Relaxed structures: Pt2Ni2GeSi3

A uniaxial stress strained Pt2Ni2GeSi3 along [001]. Positive strain is tensile. Indices refer to the conventional cell of the ordered crystal (Pm). The atoms and the rest of the lattice relaxed, so that the only stress is the imposed one.

Pt2Ni2GeSi3 (Pm), relaxed in PBE (VASP):
{"group": "Pm", "cell": {"a": 5.464, "b": 3.496, "c": 5.918, "beta": 90.22}, "sites": [["Ge", "1b", 0.8147, 0.5, 0.3919], ["Ni", "1a", 0.0168, 0, 0.1926], ["Ni", "1a", 0.494, 0, 0.2983], ["Pt", "1b", 0.0003, 0.5, 0.8209], ["Pt", "1b", 0.4957, 0.5, 0.6912], ["Si", "1a", 0.1787, 0, 0.5659], ["Si", "1a", 0.6804, 0, 0.94], ["Si", "1b", 0.3194, 0.5, 0.0991]]}

Pt2Ni2GeSi3 (Pm), +1.2% uniaxial strain along [001], relaxed in PBE (VASP):
{"group": "Pm", "cell": {"a": 5.452, "b": 3.477, "c": 5.989, "beta": 90.18}, "sites": [["Ge", "1b", 0.8139, 0.5, 0.3938], ["Ni", "1a", 0.0164, 0, 0.1933], ["Ni", "1a", 0.4939, 0, 0.297], ["Pt", "1b", 0.0006, 0.5, 0.8205], ["Pt", "1b", 0.4961, 0.5, 0.692], ["Si", "1a", 0.1796, 0, 0.5645], ["Si", "1a", 0.681, 0, 0.9414], ["Si", "1b", 0.3185, 0.5, 0.0975]]}

Pt2Ni2GeSi3 (Pm), +2.4% uniaxial strain along [001], relaxed in PBE (VASP):
{"group": "Pm", "cell": {"a": 5.44, "b": 3.46, "c": 6.06, "beta": 90.14}, "sites": [["Ge", "1b", 0.813, 0.5, 0.3955], ["Ni", "1a", 0.0161, 0, 0.1941], ["Ni", "1a", 0.4938, 0, 0.2955], ["Pt", "1b", 0.0009, 0.5, 0.8202], ["Pt", "1b", 0.4965, 0.5, 0.6928], ["Si", "1a", 0.1805, 0, 0.5632], ["Si", "1a", 0.6817, 0, 0.9427], ["Si", "1b", 0.3175, 0.5, 0.096]]}

Pt2Ni2GeSi3 (Pm), +3.6% uniaxial strain along [001], relaxed in PBE (VASP):
{"group": "Pm", "cell": {"a": 5.426, "b": 3.444, "c": 6.131, "beta": 90.09}, "sites": [["Ge", "1b", 0.8121, 0.5, 0.3972], ["Ni", "1a", 0.0157, 0, 0.195], ["Ni", "1a", 0.4937, 0, 0.2938], ["Pt", "1b", 0.0011, 0.5, 0.8199], ["Pt", "1b", 0.4969, 0.5, 0.6936], ["Si", "1a", 0.1814, 0, 0.5621], ["Si", "1a", 0.6824, 0, 0.9439], ["Si", "1b", 0.3166, 0.5, 0.0945]]}

Pt2Ni2GeSi3 (Pm), +3.6% uniaxial strain along [001], other dimensions held, relaxed in PBE (VASP):
{"group": "Pm", "cell": {"a": 5.464, "b": 3.496, "c": 6.131, "beta": 90.23}, "sites": [["Ge", "1b", 0.8109, 0.5, 0.3959], ["Ni", "1a", 0.0146, 0, 0.196], ["Ni", "1a", 0.4924, 0, 0.2925], ["Pt", "1b", 0.0022, 0.5, 0.8194], ["Pt", "1b", 0.4978, 0.5, 0.6945], ["Si", "1a", 0.1828, 0, 0.5644], ["Si", "1a", 0.6838, 0, 0.9417], ["Si", "1b", 0.3155, 0.5, 0.0957]]}
